Relaxed structures: Ta2Nb4VN7

The amount of Hf in Ta2Nb4VN7 was varied, by putting it in place of one Ta atom in cells of 42 and 28 atoms. In each cell the atoms and the lattice relaxed.

Ta2Nb4VN7 (P-6m2), relaxed in PBEsol (our DFT code):
{"group": "P-6m2", "cell": {"a": 2.908, "c": 19.797}, "sites": [["N", "1c", "1/3", "2/3", 0], ["N", "2h", "1/3", "2/3", 0.1453], ["N", "2h", "1/3", "2/3", 0.2894], ["N", "2h", "1/3", "2/3", 0.435], ["Nb", "2i", "2/3", "1/3", 0.0724], ["Nb", "2i", "2/3", "1/3", 0.3627], ["Ta", "2i", "2/3", "1/3", 0.2175], ["V", "1f", "2/3", "1/3", 0.5]]}

Ta2Nb4VN7 (P-6m2), relaxed in vdW-DF3-opt2 (Quantum ESPRESSO):
{"group": "P-6m2", "cell": {"a": 2.921, "c": 19.911}, "sites": [["N", "1c", "1/3", "2/3", 0], ["N", "2h", "1/3", "2/3", 0.1453], ["N", "2h", "1/3", "2/3", 0.2895], ["N", "2h", "1/3", "2/3", 0.435], ["Nb", "2i", "2/3", "1/3", 0.0724], ["Nb", "2i", "2/3", "1/3", 0.3627], ["Ta", "2i", "2/3", "1/3", 0.2175], ["V", "1f", "2/3", "1/3", 0.5]]}

Ta2Nb4VN7 (P-6m2), relaxed in r2SCAN+D3(BJ) (our DFT code):
{"group": "P-6m2", "cell": {"a": 2.913, "c": 19.855}, "sites": [["N", "1c", "1/3", "2/3", 0], ["N", "2h", "1/3", "2/3", 0.1456], ["N", "2h", "1/3", "2/3", 0.2894], ["N", "2h", "1/3", "2/3", 0.4351], ["Nb", "2i", "2/3", "1/3", 0.0725], ["Nb", "2i", "2/3", "1/3", 0.3627], ["Ta", "2i", "2/3", "1/3", 0.2175], ["V", "1f", "2/3", "1/3", 0.5]]}

Ta2Nb4VN7 (P-6m2), relaxed in r2SCANh (our DFT code):
{"group": "P-6m2", "cell": {"a": 2.916, "c": 19.859}, "sites": [["N", "1c", "1/3", "2/3", 0], ["N", "2h", "1/3", "2/3", 0.1455], ["N", "2h", "1/3", "2/3", 0.2895], ["N", "2h", "1/3", "2/3", 0.4351], ["Nb", "2i", "2/3", "1/3", 0.0725], ["Nb", "2i", "2/3", "1/3", 0.3627], ["Ta", "2i", "2/3", "1/3", 0.2175], ["V", "1f", "2/3", "1/3", 0.5]]}

Ta2Nb4VN7 (P-6m2), relaxed in HSE06 (our DFT code):
{"group": "P-6m2", "cell": {"a": 2.909, "c": 19.795}, "sites": [["N", "1c", "1/3", "2/3", 0], ["N", "2h", "1/3", "2/3", 0.1453], ["N", "2h", "1/3", "2/3", 0.2898], ["N", "2h", "1/3", "2/3", 0.4352], ["Nb", "2i", "2/3", "1/3", 0.0724], ["Nb", "2i", "2/3", "1/3", 0.3629], ["Ta", "2i", "2/3", "1/3", 0.2176], ["V", "1f", "2/3", "1/3", 0.5]]}

Hf substituting for Ta in Ta2Nb4VN7 (P-6m2), 16.7% Hf, spin-polarized, relaxed in r2SCAN (our DFT code):
{"group": "P31m", "cell": {"a": 5.075, "c": 19.916}, "sites": [["Hf", "1a", 0, 0, 0.7825], ["N", "3c", 0, 0.6629, 0.7091], ["N", "3c", 0, 0.663, 0.8561], ["N", "3c", 0, 0.6661, 0.5646], ["N", "3c", 0, 0.6661, 0.0006], ["N", "3c", 0, 0.6666, 0.4347], ["N", "3c", 0, 0.6667, 0.1457], ["N", "3c", 0, 0.6667, 0.2891], ["Nb", "1a", 0, 0, 0.0725], ["Nb", "1a", 0, 0, 0.3626], ["Nb", "1a", 0, 0, 0.637], ["Nb", "1a", 0, 0, 0.928], ["Nb", "2b", "1/3", "2/3", 0.0726], ["Nb", "2b", "1/3", "2/3", 0.3626], ["Nb", "2b", "1/3", "2/3", 0.6372], ["Nb", "2b", "1/3", "2/3", 0.9278], ["Ta", "1a", 0, 0, 0.2175], ["Ta", "2b", "1/3", "2/3", 0.2175], ["Ta", "2b", "1/3", "2/3", 0.7825], ["V", "1a", 0, 0, 0.4999], ["V", "2b", "1/3", "2/3", 0.4999]]}

Hf substituting for Ta in Ta2Nb4VN7 (P-6m2), 16.7% Hf, spin-polarized, relaxed in PBEsol (our DFT code):
{"group": "P31m", "cell": {"a": 5.046, "c": 19.8}, "sites": [["Hf", "1a", 0, 0, 0.7825], ["N", "3c", 0, 0.6626, 0.709], ["N", "3c", 0, 0.6627, 0.8562], ["N", "3c", 0, 0.6662, 0.5646], ["N", "3c", 0, 0.6662, 0.0005], ["N", "3c", 0, 0.6667, 0.4348], ["N", "3c", 0, 0.6667, 0.1455], ["N", "3c", 0, 0.6667, 0.2893], ["Nb", "1a", 0, 0, 0.0725], ["Nb", "1a", 0, 0, 0.3627], ["Nb", "1a", 0, 0, 0.637], ["Nb", "1a", 0, 0, 0.9279], ["Nb", "2b", "1/3", "2/3", 0.0725], ["Nb", "2b", "1/3", "2/3", 0.3627], ["Nb", "2b", "1/3", "2/3", 0.6371], ["Nb", "2b", "1/3", "2/3", 0.9278], ["Ta", "1a", 0, 0, 0.2175], ["Ta", "2b", "1/3", "2/3", 0.2175], ["Ta", "2b", "1/3", "2/3", 0.7825], ["V", "1a", 0, 0, 0.5], ["V", "2b", "1/3", "2/3", 0.4999]]}

Hf substituting for Ta in Ta2Nb4VN7 (P-6m2), 16.7% Hf, spin-polarized, relaxed in r2SCAN+D3(BJ) (our DFT code):
{"group": "P31m", "cell": {"a": 5.056, "c": 19.855}, "sites": [["Hf", "1a", 0, 0, 0.7825], ["N", "3c", 0, 0.663, 0.7091], ["N", "3c", 0, 0.6631, 0.8561], ["N", "3c", 0, 0.6661, 0.0006], ["N", "3c", 0, 0.6661, 0.5645], ["N", "3c", 0, 0.6666, 0.4348], ["N", "3c", 0, 0.6666, 0.1457], ["N", "3c", 0, 0.6668, 0.2892], ["Nb", "1a", 0, 0, 0.0725], ["Nb", "1a", 0, 0, 0.3626], ["Nb", "1a", 0, 0, 0.637], ["Nb", "1a", 0, 0, 0.9279], ["Nb", "2b", "1/3", "2/3", 0.0726], ["Nb", "2b", "1/3", "2/3", 0.3627], ["Nb", "2b", "1/3", "2/3", 0.6371], ["Nb", "2b", "1/3", "2/3", 0.9278], ["Ta", "1a", 0, 0, 0.2175], ["Ta", "2b", "1/3", "2/3", 0.2175], ["Ta", "2b", "1/3", "2/3", 0.7825], ["V", "1a", 0, 0, 0.5], ["V", "2b", "1/3", "2/3", 0.4999]]}

Hf substituting for Ta in Ta2Nb4VN7 (P-6m2), 25% Hf, relaxed in r2SCAN (our DFT code):
28
Lattice="2.9326 0 0 -1.4663 2.5397 0 0 0 39.8392" pbc="T T T"
Nb 1.466 0.847 1.436
N 0 1.693 2.889
Ta 1.466 0.847 4.321
N 0 1.693 5.746
Nb 1.466 0.847 7.209
N 0 1.693 8.64
V 1.466 0.847 9.942
N 0 1.693 11.223
Nb 1.466 0.847 12.675
N 0 1.693 14.083
Hf 1.466 0.847 15.588
N 0 1.693 17.094
Nb 1.466 0.847 18.499
N 0 1.693 19.955
Nb 1.466 0.847 21.381
N 0 1.693 22.841
Ta 1.466 0.847 24.265
N 0 1.693 25.696
Nb 1.466 0.847 27.153
N 0 1.693 28.592
V 1.466 0.847 29.886
N 0 1.693 31.182
Nb 1.466 0.847 32.619
N 0 1.693 34.08
Ta 1.466 0.847 35.507
N 0 1.693 36.938
Nb 1.466 0.847 38.392
N 0 1.693 39.833

Hf substituting for Ta in Ta2Nb4VN7 (P-6m2), 25% Hf, relaxed in PBEsol (our DFT code):
28
Lattice="2.9158 0 0 -1.4579 2.5251 0 0 0 39.5968" pbc="T T T"
Nb 1.458 0.842 1.426
N 0 1.683 2.867
Ta 1.458 0.842 4.294
N 0 1.683 5.713
Nb 1.458 0.842 7.165
N 0 1.683 8.587
V 1.458 0.842 9.88
N 0 1.683 11.153
Nb 1.458 0.842 12.595
N 0 1.683 13.99
Hf 1.458 0.842 15.493
N 0 1.683 16.998
Nb 1.458 0.842 18.389
N 0 1.683 19.835
Nb 1.458 0.842 21.252
N 0 1.683 22.699
Ta 1.458 0.842 24.12
N 0 1.683 25.544
Nb 1.458 0.842 26.991
N 0 1.683 28.421
V 1.458 0.842 29.705
N 0 1.683 30.992
Nb 1.458 0.842 32.42
N 0 1.683 33.87
Ta 1.458 0.842 35.291
N 0 1.683 36.717
Nb 1.458 0.842 38.159
N 0 1.683 39.591

Hf substituting for Ta in Ta2Nb4VN7 (P-6m2), 25% Hf, relaxed in vdW-DF3-opt2 (Quantum ESPRESSO):
28
Lattice="2.9295 0 0 -1.4647 2.537 0 0 0 39.8292" pbc="T T T"
Nb 1.465 0.846 1.434
N 0 1.691 2.883
Ta 1.465 0.846 4.319
N 0 1.691 5.746
Nb 1.465 0.846 7.206
N 0 1.691 8.637
V 1.465 0.846 9.937
N 0 1.691 11.218
Nb 1.465 0.846 12.669
N 0 1.691 14.074
Hf 1.465 0.846 15.584
N 0 1.691 17.096
Nb 1.465 0.846 18.498
N 0 1.691 19.951
Nb 1.465 0.846 21.376
N 0 1.691 22.832
Ta 1.465 0.846 24.261
N 0 1.691 25.694
Nb 1.465 0.846 27.149
N 0 1.691 28.587
V 1.465 0.846 29.88
N 0 1.691 31.174
Nb 1.465 0.846 32.611
N 0 1.691 34.068
Ta 1.465 0.846 35.499
N 0 1.691 36.933
Nb 1.465 0.846 38.384
N 0 1.691 39.823

Hf substituting for Ta in Ta2Nb4VN7 (P-6m2), 25% Hf, relaxed in r2SCAN+D3(BJ) (our DFT code):
28
Lattice="2.9216 0 0 -1.4608 2.5302 0 0 0 39.7181" pbc="T T T"
Nb 1.461 0.843 1.432
N 0 1.687 2.88
Ta 1.461 0.843 4.309
N 0 1.687 5.73
Nb 1.461 0.843 7.188
N 0 1.687 8.616
V 1.461 0.843 9.912
N 0 1.687 11.187
Nb 1.461 0.843 12.636
N 0 1.687 14.041
Hf 1.461 0.843 15.54
N 0 1.687 17.041
Nb 1.461 0.843 18.443
N 0 1.687 19.894
Nb 1.461 0.843 21.316
N 0 1.687 22.771
Ta 1.461 0.843 24.192
N 0 1.687 25.619
Nb 1.461 0.843 27.071
N 0 1.687 28.507
V 1.461 0.843 29.795
N 0 1.687 31.085
Nb 1.461 0.843 32.519
N 0 1.687 33.975
Ta 1.461 0.843 35.399
N 0 1.687 36.826
Nb 1.461 0.843 38.276
N 0 1.687 39.712
